Computed properties of Ge4SeF6 (R3)

This crystal was derived from Ge4SF6 (R3) by replacing S by Se.

VASP relaxed the cell in r2SCAN+rVV10, with PBE PAW potentials (F, Ge_d, Se), a 520 eV cutoff, Gaussian smearing of 0.02 eV. That geometry also served for the hybrid HSE06 (VASP) and Hartree-Fock (VASP). A copy was also relaxed with rev-vdW-DF2 (VASP).

Computing times, on virtual CPUs of a shared Intel Xeon server
Method | k-points | One run
r2SCAN+rVV10 (VASP) | 5×5×5 | 3.6 min on 8 CPUs
rev-vdW-DF2 (VASP) | 5×5×5 | 3.6 min on 12 CPUs
Hartree-Fock (VASP) | 3×3×3 | 5.9 min on 8 CPUs
HSE06 (VASP) | 3×3×3 | 4.7 min on 8 CPUs
HSE06+BSE (VASP) | 4×4×4 | 12 min on 16 CPUs
One run is the wall time to compute the 11-atom cell from scratch, at fixed geometry with those k-points, plus any analysis of its bands, orbitals and charges, which differs between methods. The time of a method with +BSE in its name includes its semilocal bands and screening, but not the run whose gap it borrows.

The Hartree-Fock k-mesh misses a band edge, which was reached by a step of 0.42 eV along the r2SCAN+rVV10 bands. Hartree-Fock is exact exchange with no correlation, and so no screening. Hartree-Fock typically makes a semiconductor's gap 5.9 eV too wide.

data_Ge4SeF6
_symmetry_space_group_name_H-M 'R3'
_symmetry_Int_Tables_number 146
_cell_length_a 8.369
_cell_length_b 8.369
_cell_length_c 9.451
_cell_angle_alpha 90
_cell_angle_beta 90
_cell_angle_gamma 120
loop_
_atom_site_label
_atom_site_fract_x
_atom_site_fract_y
_atom_site_fract_z
F1 0.3703 0.3277 0.2365
F2 0.0379 0.201 0.1174
Se1 0 0 0.4153
Ge1 0 0 0.9901
Ge2 0.1618 0.3255 0.3008

Property | Method and value
Band gap (eV) | r2SCAN+rVV10 gives 2.80, HSE06 gives 3.38, rev-vdW-DF2 gives 2.51, Hartree-Fock gives 9.43
Formation energy (eV/atom) | r2SCAN+rVV10 gives −1.786, rev-vdW-DF2 gives −1.766
Volume per atom (Å³) | r2SCAN+rVV10 gives 17.37, rev-vdW-DF2 gives 17.92
Harmonic-mean electron mass (m_e) | r2SCAN+rVV10 gives 0.840, rev-vdW-DF2 gives 0.904
Harmonic-mean hole mass (m_e) | r2SCAN+rVV10 gives 0.70

In r2SCAN+rVV10 the gap is indirect; the valence edge is mainly Se p and Ge s; the conduction edge is mainly Ge p. TASK in the program GPAW has no result, as it didn't converge within the allowed steps. Excitons were added by the Bethe-Salpeter equation (HSE06+BSE, in VASP), on PBEsol bands moved rigidly to the gap of HSE06. In tests, such excitons' binding energies lay up to 35% above those of published calculations. The ions are held still. In a polar crystal their screening weakens the real binding, at times severalfold if it is well under 1 eV. The equation's k-mesh and limited bands can put its refractive index 5% off, or 10% near the absorption edge. HSE06's gap is often 1 to 3 eV too narrow in a wide-gap crystal, and about 1 eV in a thin film, which puts the excitons too low by as much, and an index up to 15% too high. In HSE06+BSE, the lowest direct exciton's binding energy is 0.48 eV, the lowest bright exciton's energy is 3.02 eV and the mean refractive index at 589 nm is 2.83. The binding energy counts from the smallest direct gap, and that exciton is bright.